Relaxed structures: V2O3

A uniaxial stress strained V2O3 along [0001]. Positive strain is tensile. The atoms and the rest of the lattice relaxed, so that the only stress is the imposed one.

V2O3 (R-3c), -2.4% uniaxial strain along [0001], spin-polarized, relaxed in PBEsol:
{"group": "R-3c", "cell": {"a": 4.821, "c": 13.888}, "sites": [["O", "18e", 0, 0.3257, 0.25], ["V", "12c", 0, 0, 0.1596]]}

V2O3 (R-3c), -1.2% uniaxial strain along [0001], spin-polarized, relaxed in PBEsol:
{"group": "R-3c", "cell": {"a": 4.797, "c": 14.059}, "sites": [["O", "18e", 0, 0.3257, 0.25], ["V", "12c", 0, 0, 0.16]]}

V2O3 (R-3c), +1.2% uniaxial strain along [0001], spin-polarized, relaxed in PBEsol:
{"group": "R-3c", "cell": {"a": 4.752, "c": 14.4}, "sites": [["O", "18e", 0, 0.3257, 0.25], ["V", "12c", 0, 0, 0.1606]]}

V2O3 (R-3c), +2.4% uniaxial strain along [0001], spin-polarized, relaxed in PBEsol:
{"group": "R-3c", "cell": {"a": 4.731, "c": 14.571}, "sites": [["O", "18e", 0, 0.3257, 0.75], ["V", "12c", 0, 0, 0.1609]]}

V2O3 (R-3c), +2.4% uniaxial strain along [0001], other dimensions held, spin-polarized, relaxed in PBEsol:
{"group": "R-3c", "cell": {"a": 4.774, "c": 14.571}, "sites": [["O", "18e", 0, 0.3245, 0.75], ["V", "12c", 0, 0, 0.1606]]}
